Relaxed structures: Cr4AuGeC2

In Cr4AuGeC2, one Cr atom in 16 (site 2 of 2) was replaced by Co, Mo or Sb. All runs used one cell of 32 atoms, in which the atoms and the lattice relaxed.

Cr4AuGeC2 (P-6m2), relaxed in r2SCAN:
{"group": "P-6m2", "cell": {"a": 2.898, "c": 12.458}, "sites": [["Au", "1a", 0, 0, 0], ["C", "2i", "2/3", "1/3", 0.2597], ["Cr", "2g", 0, 0, 0.345], ["Cr", "2h", "1/3", "2/3", 0.1822], ["Ge", "1d", "1/3", "2/3", 0.5]]}

Co substituting for Cr (site 2 of 2) in Cr4AuGeC2 (P-6m2), 1 in 16, spin-polarized, relaxed in r2SCAN (doubtful):
{"group": "P3m1", "cell": {"a": 5.952, "c": 12.681}, "sites": [["Au", "1b", "1/3", "2/3", 0.9948], ["Au", "3d", 0.3271, 0.1636, 0.9997], ["C", "1c", "2/3", "1/3", 0.2571], ["C", "1c", "2/3", "1/3", 0.741], ["C", "3d", 0.1684, 0.3368, 0.7414], ["C", "3d", 0.1686, 0.3372, 0.2582], ["Co", "1a", 0, 0, 0.183], ["Cr", "1a", 0, 0, 0.8223], ["Cr", "1b", "1/3", "2/3", 0.3445], ["Cr", "1b", "1/3", "2/3", 0.6591], ["Cr", "3d", 0.0031, 0.5016, 0.1724], ["Cr", "3d", 0.3284, 0.1642, 0.3427], ["Cr", "3d", 0.336, 0.168, 0.6588], ["Cr", "3d", 0.5, 0.0001, 0.8229], ["Ge", "1a", 0, 0, 0.4995], ["Ge", "3d", 0.0044, 0.5022, 0.5035]]}

Co substituting for Cr (site 2 of 2) in Cr4AuGeC2 (P-6m2), 1 in 16, spin-polarized, relaxed in PBEsol:
{"group": "P3m1", "cell": {"a": 5.766, "c": 12.384}, "sites": [["Au", "1b", "1/3", "2/3", 0.9999], ["Au", "3d", 0.332, 0.166, 0.001], ["C", "1c", "2/3", "1/3", 0.2572], ["C", "1c", "2/3", "1/3", 0.7393], ["C", "3d", 0.1664, 0.3328, 0.2579], ["C", "3d", 0.1669, 0.3337, 0.7414], ["Co", "1a", 0, 0, 0.1832], ["Cr", "1a", 0, 0, 0.8203], ["Cr", "1b", "1/3", "2/3", 0.3464], ["Cr", "1b", "1/3", "2/3", 0.6574], ["Cr", "3d", 0.005, 0.5025, 0.1808], ["Cr", "3d", 0.3319, 0.1659, 0.656], ["Cr", "3d", 0.3321, 0.1661, 0.3424], ["Cr", "3d", 0.5014, 0.0028, 0.8198], ["Ge", "1a", 0, 0, 0.4993], ["Ge", "3d", 0.5006, 0.0012, 0.4997]]}

Mo substituting for Cr (site 2 of 2) in Cr4AuGeC2 (P-6m2), 1 in 16, spin-polarized, relaxed in r2SCAN (doubtful):
{"group": "P3m1", "cell": {"a": 5.995, "c": 12.548}, "sites": [["Au", "1b", "1/3", "2/3", 0.0053], ["Au", "3d", 0.3397, 0.1699, 0.9977], ["C", "1c", "2/3", "1/3", 0.26], ["C", "1c", "2/3", "1/3", 0.738], ["C", "3d", 0.1665, 0.333, 0.739], ["C", "3d", 0.1674, 0.3348, 0.2619], ["Cr", "1a", 0, 0, 0.8197], ["Cr", "1b", "1/3", "2/3", 0.3414], ["Cr", "1b", "1/3", "2/3", 0.6562], ["Cr", "3d", 0.3327, 0.1663, 0.6557], ["Cr", "3d", 0.3348, 0.1674, 0.3431], ["Cr", "3d", 0.5003, 0.0007, 0.8191], ["Cr", "3d", 0.502, 0.0041, 0.1768], ["Ge", "1a", 0, 0, 0.5069], ["Ge", "3d", 0, 0.5, 0.5067], ["Mo", "1a", 0, 0, 0.1731]]}

Mo substituting for Cr (site 2 of 2) in Cr4AuGeC2 (P-6m2), 1 in 16, spin-polarized, relaxed in PBEsol:
{"group": "P3m1", "cell": {"a": 5.777, "c": 12.499}, "sites": [["Au", "1b", "1/3", "2/3", 0.0004], ["Au", "3d", 0.3382, 0.1691, 0.9958], ["C", "1c", "2/3", "1/3", 0.2601], ["C", "1c", "2/3", "1/3", 0.7404], ["C", "3d", 0.1666, 0.3332, 0.7394], ["C", "3d", 0.1699, 0.3397, 0.264], ["Cr", "1a", 0, 0, 0.8175], ["Cr", "1b", "1/3", "2/3", 0.3462], ["Cr", "1b", "1/3", "2/3", 0.6554], ["Cr", "3d", 0.0001, 0.5001, 0.1824], ["Cr", "3d", 0.0018, 0.5009, 0.8174], ["Cr", "3d", 0.3338, 0.1669, 0.6562], ["Cr", "3d", 0.3355, 0.1677, 0.3455], ["Ge", "1a", 0, 0, 0.5005], ["Ge", "3d", 0.5005, 0.0011, 0.5011], ["Mo", "1a", 0, 0, 0.174]]}

Sb substituting for Cr (site 2 of 2) in Cr4AuGeC2 (P-6m2), 1 in 16, spin-polarized, relaxed in r2SCAN (doubtful):
{"group": "P3m1", "cell": {"a": 6.051, "c": 12.938}, "sites": [["Au", "1b", "1/3", "2/3", 0.002], ["Au", "3d", 0.3522, 0.1761, 0.985], ["C", "1c", "2/3", "1/3", 0.2609], ["C", "1c", "2/3", "1/3", 0.7408], ["C", "3d", 0.1664, 0.3328, 0.7415], ["C", "3d", 0.1728, 0.3456, 0.2693], ["Cr", "1a", 0, 0, 0.8212], ["Cr", "1b", "1/3", "2/3", 0.3496], ["Cr", "1b", "1/3", "2/3", 0.663], ["Cr", "3d", 0.0009, 0.5005, 0.8197], ["Cr", "3d", 0.0028, 0.5014, 0.1782], ["Cr", "3d", 0.3309, 0.1655, 0.3471], ["Cr", "3d", 0.3328, 0.1664, 0.6626], ["Ge", "1a", 0, 0, 0.5023], ["Ge", "3d", 0.5005, 0.0011, 0.5034], ["Sb", "1a", 0, 0, 0.1397]]}

Sb substituting for Cr (site 2 of 2) in Cr4AuGeC2 (P-6m2), 1 in 16, spin-polarized, relaxed in PBEsol (doubtful):
{"group": "P3m1", "cell": {"a": 5.787, "c": 12.823}, "sites": [["Au", "1b", "1/3", "2/3", 0.0088], ["Au", "3d", 0.3505, 0.1753, 0.9828], ["C", "1c", "2/3", "1/3", 0.2659], ["C", "1c", "2/3", "1/3", 0.7369], ["C", "3d", 0.1666, 0.3331, 0.7369], ["C", "3d", 0.1673, 0.3347, 0.2719], ["Cr", "1a", 0, 0, 0.8128], ["Cr", "1b", "1/3", "2/3", 0.3528], ["Cr", "1b", "1/3", "2/3", 0.6545], ["Cr", "3d", 0.0016, 0.5008, 0.8121], ["Cr", "3d", 0.0091, 0.5045, 0.1939], ["Cr", "3d", 0.3324, 0.1662, 0.3514], ["Cr", "3d", 0.3332, 0.1666, 0.6553], ["Ge", "1a", 0, 0, 0.5032], ["Ge", "3d", 0.5012, 0.0024, 0.5051], ["Sb", "1a", 0, 0, 0.1372]]}
